Trigonal TaMo3C2N2 from first principles

TaMo3C2N2 was built from WMo3C2N2 (P-3m1; itself made from MoN by substitution) by replacing W by Ta.

Method
The geometry is from LDA (420 eV cutoff) under symmetry constraints. Values from the machine-learned potential PET-OMat-S and r2SCAN+D3(BJ)-ATM follow a separate relaxation.

Computing times, on virtual CPUs of a shared Intel Xeon (Granite Rapids) server
Method | k-points | One run
LDA | 15×15×4 | 38 s on 1 CPU
r2SCAN+D3(BJ)-ATM | 15×15×4 | 27 s on 1 CPU
PET-OMat-S | n/a | under 1 s on 1 CPU
One run is the wall time to compute the 8-atom cell from scratch, at fixed geometry with those k-points, plus any analysis of its bands, orbitals and charges, which differs between methods.

The density of states is a broadened average over interpolated bands, and can be 20% or more from the value at the Fermi level itself. The formation energy's elemental references include diamond-cubic C.

Structure
The crystal is trigonal (P-3m1). Its primitive cell in fractional coordinates:
a, b, c = 2.862, 2.862, 11.304 Å; α, β, γ = 90°, 90°, 120°
C 0.6667 0.3333 0.8721
C 0.3333 0.6667 0.1279
N 0.3333 0.6667 0.3702
N 0.6667 0.3333 0.6298
Mo 0 0 0.2476
Mo 0 0 0.7524
Mo 0 0 0
Ta 0 0 0.5

Stability
At 0 K, PET-OMat-S finds no imaginary vibration in a supercell of 32 atoms.

Properties
Property | LDA | PET-OMat-S | r2SCAN+D3(BJ)-ATM
Formation energy (eV/atom) | −0.649 | −0.478 | −0.524
Volume per atom (Å³) | 10.02 | 10.47 | 10.31
Bulk modulus (GPa) | n/a | 352 | n/a
Density of states at E_F (states/eV per atom) | 0.26 | n/a | 0.26

It has no band gap in LDA, and the states at the Fermi level are mainly Mo d and Ta d.